AuCuZn4 (C2/m)

AuCuZn4 was modelled from PdCuZn4 (C2/m) by replacing Pd by Au.

We optimised the atoms and lattice with plane-wave r2SCAN, keeping the symmetry. For comparison we relaxed it with the hybrid HSE06, PBEsol and the machine-learned potential PET-OMAD-S.

Computing times, on virtual CPUs of a shared AMD EPYC server
Method | k-points | One run
r2SCAN | 11×11×7 | 93 s on 1 CPU
PBEsol | 11×11×7 | 53 s on 1 CPU
r2SCAN+SOC | 11×11×7 | 2.8 min on 2 CPUs
HSE06 | 9×9×6 | 59 s on 6 CPUs
PET-OMAD-S | n/a | 1.1 s on 1 CPU
One run is the wall time to compute the 6-atom cell from scratch, at fixed geometry with those k-points, plus any analysis of its bands, orbitals and charges, which differs between methods.

r2SCAN: This metal's shear constants change too much with the k-mesh or smearing to give. HSE06 tends to make a metal's bands too wide and its moments too large, so a GGA is often nearer to measurement. The density of states is a broadened average over interpolated bands, and can be 20% or more from the value at the Fermi level itself.

The crystal is monoclinic, C2/m (No. 12), with a = 8.816 Å, b = 3.519 Å, c = 5.729 Å, β = 108.7°. Its sites are Cu 2c (0, 0, 1/2); Zn 4i (0.334, 0, 0.181), 4i (0.335, 0, 0.654); Au 2a (0, 0, 0).

Property | Method and value
Formation energy (eV/atom) | r2SCAN gives −0.113, HSE06 gives −0.136, PBEsol gives −0.118, PET-OMAD-S gives −0.147
Volume per atom (Å³) | r2SCAN gives 14.02, HSE06 gives 14.56, PBEsol gives 13.82, PET-OMAD-S gives 13.79
Bulk modulus (GPa) | r2SCAN gives 122, PBEsol gives 125, PET-OMAD-S gives 117
Density of states at E_F (states/eV per atom) | r2SCAN gives 0.20, HSE06 gives 0.18, PBEsol gives 0.21
Highest phonon at Γ (cm⁻¹) | PBEsol gives 198, PET-OMAD-S gives 200

It has no band gap in r2SCAN. It has none in HSE06 either.

At 0 K, PBEsol finds no imaginary vibration at the zone centre, though HSE06 finds it unstable against strain.